Relaxed structures: ScCu2

In ScCu2, every Cu atom was replaced by Ag or Au. Each began in the structure of ScCu2, and the atoms and the lattice relaxed within its symmetry.

ScCu2 (I4/mmm), relaxed in LDA (SIESTA):
{"group": "I4/mmm", "cell": {"a": 3.186, "c": 8.079}, "sites": [["Cu", "4e", 0, 0, 0.3266], ["Sc", "2a", 0, 0, 0]]}

ScAg2 (I4/mmm), relaxed in LDA (SIESTA):
{"group": "I4/mmm", "cell": {"a": 3.444, "c": 8.707}, "sites": [["Ag", "4e", 0, 0, 0.3333], ["Sc", "2a", 0, 0, 0]]}

ScAu2 (I4/mmm), relaxed in LDA (SIESTA):
{"group": "I4/mmm", "cell": {"a": 3.439, "c": 8.688}, "sites": [["Au", "4e", 0, 0, 0.3368], ["Sc", "2a", 0, 0, 0]]}

ScAu2 (I4/mmm), held on the lattice of ScCu2, relaxed in PBEsol (VASP):
{"group": "I4/mmm", "cell": {"a": 3.254, "c": 8.259}, "sites": [["Au", "4e", 0, 0, 0.3362], ["Sc", "2a", 0, 0, 0]]}

ScAu2 (I4/mmm), held on the lattice of ScCu2, relaxed in LDA (SIESTA):
{"group": "I4/mmm", "cell": {"a": 3.186, "c": 8.081}, "sites": [["Au", "4e", 0, 0, 0.3365], ["Sc", "2a", 0, 0, 0]]}
